Relaxed structures: Ta2MnCo

One point defect at a time was put into Ta2MnCo: Mn vacancy; Ta vacancy. The perfect cell has 32 atoms. Its lattice was held, and the atoms relaxed.

Ta2MnCo (P4/mmm), spin-polarized, relaxed in r2SCAN:
{"group": "P4/mmm", "cell": {"a": 4.327, "c": 3.055}, "sites": [["Co", "1c", 0.5, 0.5, 0], ["Mn", "1a", 0, 0, 0], ["Ta", "2e", 0, 0.5, 0.5]]}

Ta2MnCo (P4/mmm), spin-polarized, relaxed in PBEsol:
{"group": "P4/mmm", "cell": {"a": 4.291, "c": 3.028}, "sites": [["Co", "1c", 0.5, 0.5, 0], ["Mn", "1a", 0, 0, 0], ["Ta", "2e", 0, 0.5, 0.5]]}

A neutral Mn vacancy in Ta2MnCo (P4/mmm), 32-atom cell, spin-polarized, relaxed in r2SCAN:
{"group": "I4/mmm", "cell": {"a": 8.653, "c": 12.219}, "sites": [["Co", "8f", 0.25, 0.25, 0.25], ["Co", "8h", 0.248, 0.248, 0.5], ["Mn", "2b", 0, 0, 0.5], ["Mn", "4c", 0, 0.5, 0], ["Mn", "4d", 0, 0.5, 0.25], ["Mn", "4e", 0, 0, 0.2508], ["Ta", "16n", 0, 0.2455, 0.1228], ["Ta", "16n", 0, 0.2513, 0.3743]]}

A neutral Mn vacancy in Ta2MnCo (P4/mmm), 32-atom cell, spin-polarized, relaxed in PBEsol:
{"group": "I4/mmm", "cell": {"a": 8.582, "c": 12.11}, "sites": [["Co", "8f", 0.25, 0.25, 0.25], ["Co", "8h", 0.2467, 0.2467, 0.5], ["Mn", "2b", 0, 0, 0.5], ["Mn", "4c", 0, 0.5, 0], ["Mn", "4d", 0, 0.5, 0.25], ["Mn", "4e", 0, 0, 0.2511], ["Ta", "16n", 0, 0.2453, 0.1225], ["Ta", "16n", 0, 0.2514, 0.3741]]}

A neutral Ta vacancy in Ta2MnCo (P4/mmm), 32-atom cell, spin-polarized, relaxed in r2SCAN:
{"group": "Immm", "cell": {"a": 8.653, "b": 8.653, "c": 12.219}, "sites": [["Co", "8l", 0, 0.2469, 0.1232], ["Co", "8l", 0, 0.2529, 0.3723], ["Mn", "8m", 0.2434, 0.5, 0.128], ["Mn", "8m", 0.2482, 0, 0.1237], ["Ta", "2a", 0, 0, 0], ["Ta", "2b", 0, 0.5, 0.5], ["Ta", "2d", 0, 0.5, 0], ["Ta", "4i", 0, 0, 0.2564], ["Ta", "4j", 0, 0.5, 0.2497], ["Ta", "8k", 0.25, 0.25, 0.25], ["Ta", "8n", 0.2429, 0.2433, 0.5]]}

A neutral Ta vacancy in Ta2MnCo (P4/mmm), 32-atom cell, spin-polarized, relaxed in PBEsol:
{"group": "Immm", "cell": {"a": 8.582, "b": 8.582, "c": 12.11}, "sites": [["Co", "8l", 0, 0.246, 0.1222], ["Co", "8l", 0, 0.2519, 0.3726], ["Mn", "8m", 0.2448, 0.5, 0.1275], ["Mn", "8m", 0.2483, 0, 0.1237], ["Ta", "2a", 0, 0, 0], ["Ta", "2b", 0, 0.5, 0.5], ["Ta", "2d", 0, 0.5, 0], ["Ta", "4i", 0, 0, 0.2571], ["Ta", "4j", 0, 0.5, 0.2504], ["Ta", "8k", 0.25, 0.25, 0.25], ["Ta", "8n", 0.2422, 0.2427, 0.5]]}
